Computed properties of InGa3Se4 (P2/m)

The starting structure is that of GaSe (P6_3/mmc), with 1/4 of the Ga replaced by In in one ordered arrangement.

Method
VASP relaxed the cell in HSE06+D3, with PBE PAW potentials (Ga_d, Se, In_d), a 450 eV cutoff, Gaussian smearing of 0.02 eV, 25% exact exchange screened at 0.2 1/Å, Pulay mixing, and energies, forces and stresses corrected to twice the k-points along each axis by r2SCAN's change. A copy was also relaxed with r2SCAN+D3(BJ) (our DFT code).

Computing times, on virtual CPUs of a shared AMD EPYC server
Method | k-points | One run
HSE06+D3 (VASP) | 3×4×1 | not given
r2SCAN+D3(BJ) (our DFT code) | 4×6×2 | 84 s on 2 CPUs
r2SCAN-L (VASP) | 4×6×2 | not given
r2SCAN+D4 (VASP) | 4×6×2 | not given
One run is the wall time to compute the 16-atom cell from scratch, at fixed geometry with those k-points, plus any analysis of its bands, orbitals and charges, which differs between methods. Semilocal runs correct the energies, forces and stresses of HSE06+D3 (VASP) for a coarse k-mesh, and a single run's time leaves them out.

HSE06+D3 (VASP): In tests on layered crystals, this functional mostly had a layer's own lattice within 1%, but put the layers 2 to 3% too far apart. The HSE06+D3 k-mesh is coarse, which can put its gap about 0.05 eV off.

Structure
data_InGa3Se4
_symmetry_space_group_name_H-M 'P2/m'
_symmetry_Int_Tables_number 10
_cell_length_a 6.633
_cell_length_b 3.821
_cell_length_c 16.66
_cell_angle_alpha 90
_cell_angle_beta 90.26
_cell_angle_gamma 90
loop_
_atom_site_label
_atom_site_fract_x
_atom_site_fract_y
_atom_site_fract_z
Ga1 0.1652 0.5 0.8339
Ga2 0.3449 0 0.3248
Ga3 0.3413 0 0.1759
Se1 0.1859 0.5 0.393
Se2 0.6651 0 0.1003
Se3 0.3411 0 0.5984
Se4 0.1754 0.5 0.1066
In1 0.1665 0.5 0.6783

Stability
At 0 K, rVV10 in our DFT code finds no imaginary vibration at the zone centre.

Properties
Property | Method and value
Band gap (eV) | HSE06+D3 gives 1.66, r2SCAN+D3(BJ) gives 1.22
Formation energy (eV/atom) | r2SCAN+D3(BJ) gives −0.659
Volume per atom (Å³) | HSE06+D3 gives 26.39, r2SCAN+D3(BJ) gives 25.86

In HSE06+D3 the gap is direct; the valence edge is mainly Se p; the conduction edge is mainly Ga s and Se s. rVV10 in our DFT code disagrees on the band gap, giving 0.18 eV. LDA in the program VASP disagrees on the band gap, giving 0.60 eV.